Relaxed structures: TlAsF6

In TlAsF6, every As atom was replaced by P or Sb. Each began in the structure of TlAsF6, and the atoms and the lattice relaxed within its symmetry.

TlAsF6 (R-3), relaxed in r2SCAN+SOC (our DFT code):
{"group": "R-3", "cell": {"a": 7.467, "c": 7.517}, "sites": [["As", "3b", 0, 0, 0.5], ["F", "18f", 0.0584, 0.8465, 0.6351], ["Tl", "3a", 0, 0, 0]]}

TlAsF6 (R-3), relaxed in MS-B86bl (VASP):
{"group": "R-3", "cell": {"a": 8.088, "c": 7.817}, "sites": [["As", "3b", 0, 0, 0.5], ["F", "18f", 0.0865, 0.8818, 0.6325], ["Tl", "3a", 0, 0, 0]]}

TlAsF6 (R-3), relaxed in HSE06 (our DFT code):
{"group": "R-3", "cell": {"a": 7.758, "c": 7.788}, "sites": [["As", "3b", 0, 0, 0.5], ["F", "18f", 0.0882, 0.8792, 0.6299], ["Tl", "3a", 0, 0, 0]]}

TlAsF6 (R-3), relaxed in LDA (CP2K):
{"group": "R-3", "cell": {"a": 7.257, "c": 7.263}, "sites": [["As", "3b", 0, 0, 0.5], ["F", "18f", 0.0542, 0.8369, 0.6412], ["Tl", "3a", 0, 0, 0]]}

TlPF6 (R-3), relaxed in PBEsol (our DFT code) (doubtful: two programs disagree under PBEsol):
{"group": "R-3", "cell": {"a": 7.483, "c": 7.389}, "sites": [["F", "18f", 0.0752, 0.873, 0.6279], ["P", "3b", 0, 0, 0.5], ["Tl", "3a", 0, 0, 0]]}

TlPF6 (R-3), relaxed in r2SCAN+SOC (our DFT code):
{"group": "R-3", "cell": {"a": 7.327, "c": 7.415}, "sites": [["F", "18f", 0.0563, 0.855, 0.6266], ["P", "3b", 0, 0, 0.5], ["Tl", "3a", 0, 0, 0]]}

TlPF6 (R-3), relaxed in HSE06 (our DFT code):
{"group": "R-3", "cell": {"a": 7.621, "c": 7.642}, "sites": [["F", "18f", 0.0879, 0.8893, 0.6225], ["P", "3b", 0, 0, 0.5], ["Tl", "3a", 0, 0, 0]]}

TlPF6 (R-3), relaxed in LDA (CP2K):
{"group": "R-3", "cell": {"a": 7.096, "c": 7.207}, "sites": [["F", "18f", 0.05, 0.8442, 0.6305], ["P", "3b", 0, 0, 0.5], ["Tl", "3a", 0, 0, 0]]}

TlSbF6 (R-3), relaxed in r2SCAN (our DFT code) (doubtful: two programs disagree under PBEsol):
{"group": "R-3", "cell": {"a": 7.612, "c": 7.719}, "sites": [["F", "18f", 0.057, 0.8332, 0.6449], ["Sb", "3b", 0, 0, 0.5], ["Tl", "3a", 0, 0, 0]]}

TlSbF6 (R-3), relaxed in PBEsol (our DFT code) (doubtful: two programs disagree under PBEsol):
{"group": "R-3", "cell": {"a": 7.722, "c": 7.728}, "sites": [["F", "18f", 0.0689, 0.8442, 0.646], ["Sb", "3b", 0, 0, 0.5], ["Tl", "3a", 0, 0, 0]]}

TlSbF6 (R-3), relaxed in r2SCAN+SOC (our DFT code):
{"group": "R-3", "cell": {"a": 7.606, "c": 7.71}, "sites": [["F", "18f", 0.057, 0.8332, 0.6451], ["Sb", "3b", 0, 0, 0.5], ["Tl", "3a", 0, 0, 0]]}

TlSbF6 (R-3), relaxed in MS-B86bl (VASP):
{"group": "R-3", "cell": {"a": 8.168, "c": 8.19}, "sites": [["F", "18f", 0.0963, 0.8777, 0.6378], ["Sb", "3b", 0, 0, 0.5], ["Tl", "3a", 0, 0, 0]]}

TlSbF6 (R-3), relaxed in HSE06 (our DFT code):
{"group": "R-3", "cell": {"a": 7.865, "c": 8.094}, "sites": [["F", "18f", 0.077, 0.8558, 0.6374], ["Sb", "3b", 0, 0, 0.5], ["Tl", "3a", 0, 0, 0]]}

TlSbF6 (R-3), relaxed in LDA (CP2K):
{"group": "R-3", "cell": {"a": 7.381, "c": 7.442}, "sites": [["F", "18f", 0.0505, 0.8207, 0.6536], ["Sb", "3b", 0, 0, 0.5], ["Tl", "3a", 0, 0, 0]]}

TlPF6 (R-3), held on the lattice of TlAsF6, relaxed in r2SCAN (our DFT code) (doubtful: two programs disagree under PBEsol):
{"group": "R-3", "cell": {"a": 7.473, "c": 7.525}, "sites": [["F", "18f", 0.0639, 0.8643, 0.6249], ["P", "3b", 0, 0, 0.5], ["Tl", "3a", 0, 0, 0]]}

TlPF6 (R-3), held on the lattice of TlAsF6, relaxed in PBEsol (our DFT code) (doubtful: two programs disagree under PBEsol):
{"group": "R-3", "cell": {"a": 7.616, "c": 7.5}, "sites": [["F", "18f", 0.0774, 0.8781, 0.6261], ["P", "3b", 0, 0, 0.5], ["Tl", "3a", 0, 0, 0]]}

TlPF6 (R-3), held on the lattice of TlAsF6, relaxed in r2SCAN+SOC (our DFT code):
{"group": "R-3", "cell": {"a": 7.467, "c": 7.516}, "sites": [["F", "18f", 0.0633, 0.8637, 0.6251], ["P", "3b", 0, 0, 0.5], ["Tl", "3a", 0, 0, 0]]}

TlPF6 (R-3), held on the lattice of TlAsF6, relaxed in LDA (CP2K):
{"group": "R-3", "cell": {"a": 7.253, "c": 7.266}, "sites": [["F", "18f", 0.0564, 0.8528, 0.6296], ["P", "3b", 0, 0, 0.5], ["Tl", "3a", 0, 0, 0]]}
